Relaxed structures: SiGe3O8

In SiGe3O8, every Si atom was replaced by Ti or Sn. Each began in the structure of SiGe3O8, and the atoms and the lattice relaxed within its symmetry.

SiGe3O8 (Immm), relaxed in MS2 (VASP):
{"group": "Immm", "cell": {"a": 5.696, "b": 6.187, "c": 6.198}, "sites": [["Ge", "2a", 0, 0, 0], ["Ge", "4f", 0.25, 0.5, 0], ["O", "4g", 0, 0.3033, 0], ["O", "4h", 0, 0.2006, 0.5], ["O", "8m", 0.2365, 0.5, 0.3112], ["Si", "2b", 0, 0.5, 0.5]]}

SiGe3O8 (Immm), relaxed in LDA (SIESTA):
{"group": "Immm", "cell": {"a": 5.702, "b": 6.125, "c": 6.144}, "sites": [["Ge", "2a", 0, 0, 0], ["Ge", "4f", 0.2498, 0, 0.5], ["O", "4g", 0, 0.3033, 0], ["O", "4h", 0, 0.2008, 0.5], ["O", "8m", 0.2367, 0.5, 0.3107], ["Si", "2b", 0, 0.5, 0.5]]}

TiGe3O8 (Immm), relaxed in PBEsol (VASP):
{"group": "Immm", "cell": {"a": 5.821, "b": 6.305, "c": 6.338}, "sites": [["Ge", "2a", 0, 0, 0], ["Ge", "4f", 0.2475, 0.5, 0], ["O", "4i", 0, 0, 0.3074], ["O", "4j", 0, 0.5, 0.1921], ["O", "8n", 0.2443, 0.1964, 0], ["Ti", "2b", 0, 0.5, 0.5]]}

TiGe3O8 (Immm), relaxed in MS2 (VASP):
{"group": "Immm", "cell": {"a": 5.855, "b": 6.328, "c": 6.357}, "sites": [["Ge", "2a", 0, 0, 0], ["Ge", "4f", 0.2477, 0.5, 0], ["O", "4i", 0, 0, 0.3072], ["O", "4j", 0, 0.5, 0.1922], ["O", "8n", 0.2445, 0.1967, 0], ["Ti", "2b", 0, 0.5, 0.5]]}

TiGe3O8 (Immm), relaxed in LDA (SIESTA):
{"group": "Immm", "cell": {"a": 5.843, "b": 6.265, "c": 6.3}, "sites": [["Ge", "2a", 0, 0, 0], ["Ge", "4f", 0.2471, 0.5, 0], ["O", "4i", 0, 0, 0.3069], ["O", "4j", 0, 0.5, 0.1933], ["O", "8n", 0.246, 0.1959, 0], ["Ti", "2b", 0, 0.5, 0.5]]}

SnGe3O8 (Immm), relaxed in MS2 (VASP):
{"group": "Immm", "cell": {"a": 5.965, "b": 6.363, "c": 6.45}, "sites": [["Ge", "2a", 0, 0, 0], ["Ge", "4f", 0.2476, 0.5, 0], ["O", "4i", 0, 0, 0.3102], ["O", "4j", 0, 0.5, 0.186], ["O", "8n", 0.2349, 0.1993, 0], ["Sn", "2b", 0, 0.5, 0.5]]}

SnGe3O8 (Immm), relaxed in LDA (SIESTA):
{"group": "Immm", "cell": {"a": 5.988, "b": 6.312, "c": 6.416}, "sites": [["Ge", "2a", 0, 0, 0], ["Ge", "4f", 0.2477, 0.5, 0], ["O", "4i", 0, 0, 0.3106], ["O", "4j", 0, 0.5, 0.185], ["O", "8n", 0.2334, 0.1994, 0], ["Sn", "2b", 0, 0.5, 0.5]]}

TiGe3O8 (Immm), held on the lattice of SiGe3O8, relaxed in PBEsol (VASP):
{"group": "Immm", "cell": {"a": 5.674, "b": 6.167, "c": 6.188}, "sites": [["Ge", "2a", 0, 0, 0], ["Ge", "4f", 0.2481, 0, 0.5], ["O", "4g", 0, 0.305, 0], ["O", "4h", 0, 0.1935, 0.5], ["O", "8m", 0.2441, 0, 0.199], ["Ti", "2b", 0, 0.5, 0.5]]}

TiGe3O8 (Immm), held on the lattice of SiGe3O8, relaxed in MS2 (VASP):
{"group": "Immm", "cell": {"a": 5.696, "b": 6.187, "c": 6.198}, "sites": [["Ge", "2a", 0, 0, 0], ["Ge", "4f", 0.2483, 0, 0.5], ["O", "4g", 0, 0.3047, 0], ["O", "4h", 0, 0.1938, 0.5], ["O", "8m", 0.2445, 0, 0.1991], ["Ti", "2b", 0, 0.5, 0.5]]}

TiGe3O8 (Immm), held on the lattice of SiGe3O8, relaxed in LDA (SIESTA):
{"group": "Immm", "cell": {"a": 5.702, "b": 6.125, "c": 6.143}, "sites": [["Ge", "2a", 0, 0, 0], ["Ge", "4f", 0.2477, 0, 0.5], ["O", "4g", 0, 0.3049, 0], ["O", "4h", 0, 0.1943, 0.5], ["O", "8m", 0.2455, 0, 0.1983], ["Ti", "2b", 0, 0.5, 0.5]]}
